Relaxed structures: IrIn

Films of IrIn with (010) faces were cut to different thicknesses. Each has the bulk's composition, and bare surfaces. The in-plane lattice was held at the bulk's, and all atoms relaxed.

IrIn (C2/m), relaxed in r2SCAN:
{"group": "C2/m", "cell": {"a": 13.112, "b": 4.452, "c": 7.459, "beta": 123.24}, "sites": [["In", "2d", 0, 0.5, 0.5], ["In", "4i", 0.1308, 0.5, 0.2512], ["In", "4i", 0.1546, 0, 0.853], ["Ir", "2a", 0, 0, 0], ["Ir", "4i", 0.1004, 0, 0.4378], ["Ir", "4i", 0.2446, 0.5, 0.7233]]}

The (010) surface of IrIn (C2/m), 4.4 Å film, relaxed in r2SCAN:
20
Lattice="10.9695 -0.0178 0 -0.1743 7.457 0 0 0 15.2208" pbc="T T F"
In 9.354 0.958 5.957
In 1.441 6.482 5.957
In -0.087 3.729 6.161
In 3.866 1.523 6.567
In 6.929 5.916 6.567
Ir 6.566 1.309 6.817
Ir 8.077 3.457 6.808
Ir 2.719 3.982 6.808
Ir 4.229 6.131 6.817
Ir 5.398 3.72 7.137
Ir 0 0 8.083
Ir 8.29 0.244 8.412
Ir 9.801 2.393 8.404
Ir 0.994 5.046 8.404
Ir 2.505 7.195 8.412
In 1.532 2.196 8.654
In 9.264 5.243 8.654
In 5.485 -0.009 9.06
In 7.013 2.744 9.264
In 3.782 4.695 9.264

The (010) surface of IrIn (C2/m), 4.4 Å film, relaxed in PBEsol:
20
Lattice="10.9059 -0.0015 0 -0.1622 7.4127 0 0 0 15.2208" pbc="T T F"
In 9.309 0.952 5.964
In 1.434 6.459 5.964
In -0.081 3.706 6.16
In 3.833 1.516 6.557
In 6.911 5.896 6.557
Ir 6.527 1.305 6.815
Ir 8.036 3.434 6.799
Ir 2.708 3.977 6.799
Ir 4.216 6.107 6.815
Ir 5.372 3.706 7.124
Ir 0 0 8.097
Ir 8.242 0.27 8.422
Ir 9.75 2.4 8.406
Ir 0.993 5.012 8.406
Ir 2.502 7.141 8.422
In 1.539 2.19 8.664
In 9.205 5.221 8.664
In 5.453 -0.001 9.061
In 6.968 2.752 9.256
In 3.775 4.659 9.256

The (010) surface of IrIn (C2/m), 6.7 Å film, relaxed in r2SCAN:
30
Lattice="10.9695 -0.0178 0 -0.1743 7.457 0 0 0 17.4417" pbc="T T F"
In 3.84 1.505 6.338
In -0.087 3.729 6.284
In 6.955 5.934 6.338
In 9.442 0.931 6.456
Ir 5.398 3.72 6.481
In 1.353 6.508 6.456
Ir 6.614 1.239 6.606
Ir 8.188 3.484 6.64
Ir 2.607 3.955 6.64
Ir 4.181 6.2 6.606
Ir 0 0 8.721
In 5.485 -0.009 8.721
Ir 8.183 0.151 8.721
In 1.732 2.265 8.721
Ir 9.993 2.523 8.721
In 6.697 2.911 8.721
In 4.098 4.529 8.721
Ir 0.802 4.916 8.721
In 9.063 5.174 8.721
Ir 2.613 7.288 8.721
Ir 6.614 1.239 10.836
Ir 8.188 3.484 10.802
Ir 2.607 3.955 10.802
Ir 4.181 6.2 10.836
In 9.442 0.931 10.986
Ir 5.398 3.72 10.961
In 1.353 6.508 10.986
In 3.84 1.505 11.103
In 6.955 5.934 11.103
In -0.087 3.729 11.158

The (010) surface of IrIn (C2/m), 6.7 Å film, relaxed in PBEsol:
30
Lattice="10.9059 -0.0015 0 -0.1622 7.4127 0 0 0 17.4417" pbc="T T F"
In -0.081 3.706 6.302
In 9.429 0.9 6.43
In 3.808 1.504 6.355
In 6.936 5.908 6.355
In 1.314 6.512 6.43
Ir 5.372 3.706 6.484
Ir 6.59 1.241 6.61
Ir 4.153 6.17 6.61
Ir 8.151 3.448 6.65
Ir 2.592 3.963 6.65
Ir 0 0 8.721
In 5.453 -0.001 8.721
Ir 8.144 0.193 8.721
In 1.708 2.247 8.721
Ir 9.894 2.509 8.721
In 6.654 2.906 8.721
In 4.09 4.506 8.721
Ir 0.85 4.902 8.721
In 9.035 5.164 8.721
Ir 2.599 7.219 8.721
Ir 6.59 1.241 10.832
Ir 8.151 3.448 10.792
Ir 2.592 3.963 10.792
Ir 4.153 6.17 10.832
In 9.429 0.9 11.012
Ir 5.372 3.706 10.958
In 1.314 6.512 11.012
In 3.808 1.504 11.087
In -0.081 3.706 11.14
In 6.936 5.908 11.087

The (010) surface of IrIn (C2/m), 8.9 Å film, relaxed in r2SCAN:
40
Lattice="10.9695 -0.0178 0 -0.1743 7.457 0 0 0 19.6625" pbc="T T F"
In -0.087 3.729 6.178
In 9.502 0.893 6.262
In 1.293 6.546 6.262
In 3.83 1.517 6.378
In 6.965 5.922 6.378
Ir 6.571 1.287 6.64
Ir 4.224 6.153 6.64
Ir 8.138 3.449 6.671
Ir 2.657 3.99 6.671
Ir 5.398 3.72 6.758
Ir 8.152 0.169 8.498
Ir 9.932 2.535 8.546
Ir 0.863 4.904 8.546
Ir 2.643 7.27 8.498
Ir 0 0 8.586
In 1.687 2.23 8.666
In 9.108 5.209 8.666
In 5.485 -0.009 8.794
In 6.837 2.845 8.936
In 3.958 4.595 8.936
In 9.53 0.857 10.726
In 1.265 6.582 10.726
In -0.087 3.729 10.868
In 3.711 1.49 10.996
In 7.085 5.95 10.996
Ir 6.435 1.166 11.117
Ir 5.398 3.72 11.076
Ir 4.361 6.273 11.117
Ir 8.215 3.533 11.164
Ir 2.58 3.906 11.164
Ir 0 0 12.905
Ir 8.229 0.253 12.991
Ir 9.796 2.415 13.023
Ir 0.999 5.024 13.023
Ir 2.567 7.186 12.991
In 1.567 2.203 13.285
In 9.228 5.236 13.285
In 6.865 2.808 13.401
In 3.93 4.631 13.401
In 5.485 -0.009 13.485

The (010) surface of IrIn (C2/m), 8.9 Å film, relaxed in PBEsol:
40
Lattice="10.9059 -0.0015 0 -0.1622 7.4127 0 0 0 19.6625" pbc="T T F"
In -0.081 3.706 6.194
In 9.442 0.898 6.263
In 1.302 6.514 6.263
In 3.797 1.509 6.384
In 6.946 5.902 6.384
Ir 6.533 1.28 6.641
Ir 4.211 6.131 6.641
Ir 8.099 3.43 6.679
Ir 5.372 3.706 6.746
Ir 2.645 3.981 6.679
Ir 8.107 0.201 8.515
Ir 2.637 7.21 8.515
Ir 0 0 8.576
Ir 9.867 2.533 8.558
Ir 0.877 4.879 8.558
In 1.687 2.219 8.671
In 9.057 5.192 8.671
In 5.453 -0.001 8.797
In 6.787 2.843 8.93
In 3.957 4.568 8.93
In 9.491 0.861 10.733
In 1.252 6.55 10.733
In -0.081 3.706 10.866
In 3.685 1.486 10.991
In 7.059 5.925 10.991
Ir 6.411 1.171 11.105
Ir 8.171 3.503 11.147
Ir 5.372 3.706 11.087
Ir 2.573 3.908 11.147
Ir 4.333 6.24 11.105
Ir 0 0 12.917
Ir 8.179 0.274 12.984
Ir 9.745 2.424 13.022
Ir 0.998 4.988 13.022
Ir 2.565 7.137 12.984
In 1.575 2.196 13.278
In 9.169 5.215 13.278
In 6.836 2.806 13.4
In 3.908 4.605 13.4
In 5.453 -0.001 13.469
